Relaxed structures: NaAsS2

In NaAsS2, one S atom in 16 (4-fold site) was replaced by P or Cl. All runs used one cell of 32 atoms, in which the atoms and the lattice relaxed.

NaAsS2 (Cc), relaxed in r2SCAN (VASP):
{"group": "Cc", "cell": {"a": 12.602, "b": 5.761, "c": 5.632, "beta": 112.93}, "sites": [["As", "4a", 0.2871, 0.2125, 0.8357], ["Na", "4a", 0.4988, 0.2624, 0.501], ["S", "4a", 0.249, 0.1755, 0.2093], ["S", "4a", 0.4742, 0.2356, 0.9799]]}

NaAsS2 (Cc), relaxed in PBEsol (VASP):
{"group": "Cc", "cell": {"a": 12.562, "b": 5.674, "c": 5.551, "beta": 113.38}, "sites": [["As", "4a", 0.2854, 0.2128, 0.8288], ["Na", "4a", 0.0003, 0.2367, 0.0032], ["S", "4a", 0.2489, 0.1856, 0.2142], ["S", "4a", 0.4746, 0.2355, 0.9798]]}

P substituting for S (4-fold site) in NaAsS2 (Cc), 1 in 16, spin-polarized, relaxed in r2SCAN (VASP):
32
Lattice="2.1657 5.7379 -5.1962 -2.2262 5.7519 5.1862 12.7054 -0.0683 -0.0349" pbc="T T T"
P 11.193 4.732 -3.58
Na 1.221 4.329 -2.593
S 7.705 4.364 -2.556
Na 7.418 7.215 -2.615
S 1.364 7.219 -2.522
As 3.401 7.372 -1.764
As 9.737 4.5 -1.72
S 3.649 3.851 -1.089
S 9.942 6.736 -1.066
S 3.582 9.61 -1.127
Na 12.684 6.998 -0.084
Na 6.251 9.965 -0.065
Na 0.013 1.328 -0.04
Na 6.368 4.218 -0.049
S 6.579 1.337 0.065
S 0.292 4.189 0.084
S 6.616 7.096 0.092
S 0.248 9.935 0.073
As 8.626 1.106 0.796
As 2.331 4.069 0.841
As 2.293 9.82 0.817
As 8.654 6.963 0.864
S 2.543 1.839 1.501
S 8.846 4.729 1.526
S 2.509 7.589 1.479
Na 11.577 4.279 2.512
Na 5.209 7.253 2.538
S 5.507 4.377 2.685
S -0.815 7.225 2.684
As 1.227 7.369 3.427
As 7.538 4.522 3.457
S 7.725 6.764 4.091

P substituting for S (4-fold site) in NaAsS2 (Cc), 1 in 16, spin-polarized, relaxed in PBEsol (VASP):
32
Lattice="2.1597 5.6496 -5.1178 -2.2049 5.6463 5.0955 12.6362 -0.0504 -0.0301" pbc="T T T"
P 11.151 4.562 -3.589
Na 7.375 7.098 -2.598
Na 1.205 4.277 -2.537
S 7.65 4.294 -2.52
S 1.35 7.111 -2.47
As 9.701 4.408 -1.699
As 3.397 7.258 -1.705
S 3.657 3.857 -1.088
S 9.917 6.675 -1.098
S 3.589 9.522 -1.143
Na 12.623 1.271 -0.057
Na 6.336 4.164 -0.054
Na 12.603 6.912 -0.069
Na 6.224 9.797 -0.078
S 6.529 1.321 0.051
S 0.289 4.135 0.098
S 6.577 6.986 0.073
S 0.249 9.783 0.079
As 8.578 1.062 0.797
As 2.301 9.669 0.834
As 2.333 4.01 0.87
As 8.624 6.877 0.853
S 2.543 1.752 1.448
S 2.519 7.408 1.418
S 8.826 4.617 1.469
Na 11.512 4.234 2.48
Na 5.181 7.13 2.477
S 5.479 4.296 2.635
S -0.808 7.111 2.656
As 7.518 4.434 3.424
As 1.245 7.246 3.401
S 7.704 6.704 3.99

Cl substituting for S (4-fold site) in NaAsS2 (Cc), 1 in 16, spin-polarized, relaxed in r2SCAN (VASP) (doubtful: the result may have an error that comes from the set-up or the analysis):
32
Lattice="2.1585 5.8321 -5.2198 -2.2301 5.8444 5.2037 12.5613 -0.0803 -0.0916" pbc="T T T"
Cl 10.952 4.396 -3.52
Na 13.625 4.311 -2.708
Na 7.424 7.358 -2.696
S 7.6 4.407 -2.517
S 1.337 7.339 -2.531
As 3.375 7.498 -1.781
As 9.53 4.447 -1.572
S 9.856 6.716 -1.167
S 3.563 3.909 -1.123
S 3.559 9.737 -1.105
Na 0.011 1.352 -0.033
S 6.59 1.42 -0.015
Na 6.205 4.309 -0.039
Na -0.019 7.178 -0.039
S 6.55 7.196 0.017
Na 6.309 10.131 -0.017
S 0.24 4.249 0.103
S 0.2 10.09 0.078
As 8.675 1.626 0.546
As 2.286 4.121 0.831
As 8.588 7.028 0.777
As 2.244 9.957 0.821
S 8.742 4.768 1.447
S 2.513 1.892 1.501
S 2.443 7.725 1.476
Na 5.119 7.319 2.467
Na -1.116 4.411 2.6
S 5.433 4.444 2.687
S -0.861 7.337 2.691
As 7.476 4.663 3.416
As 1.174 7.508 3.435
S 7.668 6.953 3.875

Cl substituting for S (4-fold site) in NaAsS2 (Cc), 1 in 16, spin-polarized, relaxed in PBEsol (VASP) (doubtful: the result may have an error that comes from the set-up or the analysis):
32
Lattice="2.1742 5.7139 -5.1328 -2.2295 5.7159 5.1126 12.5166 -0.0613 -0.127" pbc="T T T"
Cl 10.943 4.322 -3.581
Na 13.562 4.251 -2.739
Na 7.406 7.198 -2.662
S 7.568 4.313 -2.477
S 1.345 7.191 -2.492
As 3.391 7.341 -1.727
As 9.507 4.334 -1.513
S 9.834 6.627 -1.165
S 3.565 3.892 -1.147
S 3.585 9.6 -1.117
Na 12.519 1.259 -0.161
Na 12.478 6.965 -0.179
Na 6.161 4.255 -0.057
S 6.586 1.421 -0.022
S 6.536 7.074 0.007
Na 6.315 9.946 -0.018
S 0.235 4.163 0.082
S 0.204 9.883 0.055
As 8.672 1.611 0.558
As 2.283 4.045 0.835
As 8.574 6.879 0.798
As 2.25 9.756 0.827
S 8.717 4.544 1.323
S 2.519 1.793 1.439
S 2.446 7.498 1.408
Na 11.393 4.26 2.394
Na 5.095 7.177 2.39
S 5.407 4.353 2.634
S -0.873 7.18 2.637
As 7.458 4.556 3.363
As 1.172 7.34 3.394
S 7.659 6.877 3.751
